Cubic Ba2CrNbO6 from first principles

The starting structure is a calculated one from the Alexandria database (agm002229869).

Method
Our DFT code relaxed the cell in r2SCAN, with our DFT code's soft PAW datasets, plane waves to 500 eV, Gaussian smearing of 0.1 eV. A copy was also relaxed with the hybrid HSE06 (our DFT code) and PBEsol (our DFT code).

Computing times, on virtual CPUs of a shared AMD EPYC server
Method | k-points | One run
r2SCAN (our DFT code) | 7×7×7 | 77 s on 1 CPU
PBEsol (our DFT code) | 7×7×7 | 43 s on 1 CPU
r2SCAN+SOC (VASP) | 7×7×7 | not given
MS1 (VASP) | 7×7×7 | not given
LAK (VASP) | 7×7×7 | not given
HISS (our DFT code) | 7×7×7 | 53 s on 8 CPUs
HSE06 (our DFT code) | 7×7×7 | 33 s on 8 CPUs
PBEsol+DMFT (w2dynamics) | 8×8×8 | not given
One run is the wall time to compute the 10-atom cell from scratch, at fixed geometry with those k-points, plus any analysis of its bands, orbitals and charges, which differs between methods. DMFT's k-points and times are for primitive cells, which can have fewer atoms, and one run covers its bands and all the iterations of its loop.

Bulk Ba2CrNbO6 was computed with parallel spins. At its relaxed geometry under PBEsol, the lower of two antiparallel starts ends about 75 meV per magnetic atom lower, so the moment, gap and stability given are not the ground state's.

Structure
{"space_group": "Fm-3m (No. 225)", "abc_angstrom": [8.054, 8.054, 8.054], "angles": [90, 90, 90], "sites": [["O", "24e", 0, 0, 0.2512], ["Cr", "4a", 0, 0, 0], ["Nb", "4b", 0, 0, 0.5], ["Ba", "8c", 0.25, 0.25, 0.25]]}

Stability
At 0 K, r2SCAN finds no imaginary vibration at the zone centre.

Properties
Band gap (eV): r2SCAN gives 1.79, HSE06 gives 3.47, PBEsol gives 0.54
Formation energy (eV/atom): r2SCAN gives −3.054, HSE06 gives −2.880, PBEsol gives −2.812
Spin moment per atom (μB): r2SCAN gives 0.30, HSE06 gives 0.30, PBEsol gives 0.30
Volume per atom (Å³): r2SCAN gives 13.06, HSE06 gives 12.94, PBEsol gives 12.74

In r2SCAN the valence edge is mainly Cr d and O p; the conduction edge is mainly Nb d and Cr d. The hybrid HISS in our DFT code disagrees on the band gap, giving 4.56 eV. Dynamical mean-field theory (PBEsol+DMFT in w2dynamics; U = 5.7 eV and J = 0.7 eV on Cr d; a static U of 8 eV on O p) describes the paramagnet at 600 K. Such results depend on U and J, and a gap is typically 0.6 eV off. The paramagnet is an insulator, whose states are 73% Cr d just below the gap and 39% just above. It has a gap of about 2.6 eV and unscreened d moments of up to 2.9 μB.

Experiment
The measured lattice constant a is 8.055 Å (Choy et al., 1996), while r2SCAN gives 8.054 Å. The measured volume per atom is 13.07 Å³ (Choy et al., 1996), while r2SCAN gives 13.06 Å³.